Relaxed structures: Li2ZrMoO6

Shear strain was applied to Li2ZrMoO6 between [11-20] and [0001]. The strain is the decrease of the right angle between them, in hundredths of a radian. Indices refer to the conventional cell of the ordered crystal (R3). Only the atoms relaxed in the strained cells.

Li2ZrMoO6 (R3), +1.5% shear strain between [11-20] and [0001], relaxed in PBE (Quantum ESPRESSO):
10
Lattice="2.5764 -4.6567 -1.5077 -0.0351 -4.6763 3.0154 -2.6465 -4.6959 -1.5077" pbc="T T T"
O -0.744 -7.989 -1.641
O 0.989 -5.562 -1.326
O -1.695 -5.577 -0.216
Li -0.094 -11.152 -0.003
Zr -0.07 -7.086 0.007
Li -0.028 -3.873 -0.004
O 1.71 -7.976 0.228
O -1.133 -8.001 1.408
Mo 2.529 -9.339 1.503
O 0.606 -5.575 1.551

Li2ZrMoO6 (R3), +3% shear strain between [11-20] and [0001], relaxed in PBE (Quantum ESPRESSO):
10
Lattice="2.5413 -4.6371 -1.5077 -0.0701 -4.6763 3.0154 -2.6816 -4.7155 -1.5077" pbc="T T T"
O -0.805 -7.989 -1.642
O 0.956 -5.552 -1.324
O -1.729 -5.581 -0.21
Li -0.186 -11.154 -0.007
Zr -0.139 -7.087 0.013
Li -0.055 -3.875 -0.007
O 1.658 -7.962 0.228
O -1.188 -8.013 1.403
Mo 2.448 -9.32 1.5
O 0.571 -5.578 1.554

Li2ZrMoO6 (R3), +4.5% shear strain between [11-20] and [0001], relaxed in PBE (Quantum ESPRESSO):
10
Lattice="2.5062 -4.6175 -1.5077 -0.1052 -4.6763 3.0154 -2.7166 -4.735 -1.5077" pbc="T T T"
O -0.866 -7.988 -1.644
O 0.921 -5.54 -1.322
O -1.765 -5.585 -0.204
Li -0.277 -11.158 -0.01
Zr -0.207 -7.09 0.019
Li -0.082 -3.878 -0.01
O 1.605 -7.947 0.226
O -1.243 -8.023 1.399
Mo 2.366 -9.302 1.497
O 0.534 -5.581 1.557
